Relaxed structures: SnGeSe4

Biaxial strain was applied to SnGeSe4 in the (100) plane. Positive strain is tensile. Indices refer to the conventional cell of the ordered crystal (P2/m). On the hexagonal axes of the simpler crystal in which Ge and Sn aren't told apart, (100) is of the type {0001}. The atoms and the rest of the lattice relaxed, so that the only stress is the imposed one.

SnGeSe4 (P2/m), -3% biaxial strain in the (100) plane, relaxed in PBE+D3(BJ) (GPAW):
{"group": "P2/m", "cell": {"a": 6.115, "b": 3.611, "c": 6.273, "beta": 90.13}, "sites": [["Ge", "1a", 0, 0, 0], ["Se", "2m", 0.2645, 0, 0.3204], ["Se", "2n", 0.254, 0.5, 0.8453], ["Sn", "1f", 0, 0.5, 0.5]]}

SnGeSe4 (P2/m), -1.5% biaxial strain in the (100) plane, relaxed in PBE+D3(BJ) (GPAW):
{"group": "P2/m", "cell": {"a": 6.035, "b": 3.667, "c": 6.37, "beta": 90.09}, "sites": [["Ge", "1a", 0, 0, 0], ["Se", "2m", 0.2647, 0, 0.3202], ["Se", "2n", 0.2546, 0.5, 0.8454], ["Sn", "1f", 0, 0.5, 0.5]]}

SnGeSe4 (P2/m), +1.5% biaxial strain in the (100) plane, relaxed in PBE+D3(BJ) (GPAW):
{"group": "P2/m", "cell": {"a": 5.763, "b": 3.778, "c": 6.564, "beta": 90.05}, "sites": [["Ge", "1a", 0, 0, 0], ["Se", "2m", 0.2714, 0, 0.6791], ["Se", "2n", 0.2608, 0.5, 0.1554], ["Sn", "1f", 0, 0.5, 0.5]]}

SnGeSe4 (P2/m), +3% biaxial strain in the (100) plane, relaxed in PBE+D3(BJ) (GPAW):
{"group": "P2/m", "cell": {"a": 5.592, "b": 3.834, "c": 6.661, "beta": 90.02}, "sites": [["Ge", "1a", 0, 0, 0], ["Se", "2m", 0.2773, 0, 0.6784], ["Se", "2n", 0.2659, 0.5, 0.1559], ["Sn", "1f", 0, 0.5, 0.5]]}

SnGeSe4 (P2/m), +3% biaxial strain in the (100) plane, other dimensions held, relaxed in PBE+D3(BJ) (GPAW):
{"group": "P2/m", "cell": {"a": 5.915, "b": 3.834, "c": 6.661, "beta": 90.05}, "sites": [["Ge", "1a", 0, 0, 0], ["Se", "2m", 0.2619, 0, 0.3209], ["Se", "2n", 0.2532, 0.5, 0.8451], ["Sn", "1f", 0, 0.5, 0.5]]}
